RbGaSiO4 (P63)

RbGaSiO4 was modelled from KAlSiO4 (P63) by replacing K by Rb, then replacing Al by Ga.

How was it computed?
Structure relaxed by PBE in the program VASP. Relaxed separately: the machine-learned potential MACE-MPA-0.

Computing times, on virtual CPUs of a shared server
Method | k-points | One run
PBE (VASP) | 6×6×3 | 4.3 min on 1 CPU
MACE-MPA-0 | n/a | under 1 s on 1 CPU
One run is the wall time to compute the 14-atom cell from scratch, at fixed geometry with those k-points, plus any analysis of its bands, orbitals and charges, which differs between methods.

Where are the atoms?
{"space_group": "P63 (No. 173)", "abc_angstrom": [5.359, 5.359, 9.065], "angles": [90, 90, 120], "sites": [["O", "6c", 0.0248, 0.6269, 0.01], ["O", "2b", 0.3333, 0.6667, 0.2487], ["Ga", "2b", 0.3333, 0.6667, 0.4527], ["Si", "2b", 0.3333, 0.6667, 0.0685], ["Rb", "2a", 0, 0, 0.2594]]}

Ga has 4 O at 1.85 Å; Si has 4 O at 1.63 to 1.65 Å.

What does the calculation predict?
Property | Method and value
Band gap (eV) | PBE gives 3.87
Formation energy (eV/atom) | PBE gives −2.336, MACE-MPA-0 gives −2.496
Volume per atom (Å³) | PBE gives 16.10, MACE-MPA-0 gives 16.20
Bulk modulus (GPa) | MACE-MPA-0 gives 61
Harmonic-mean electron mass (m_e) | PBE gives 0.452

In PBE the gap is indirect; the valence edge is mainly O p.

What is known of its stability?
At 0 K, MACE-MPA-0 finds no imaginary vibration in a supercell of 56 atoms.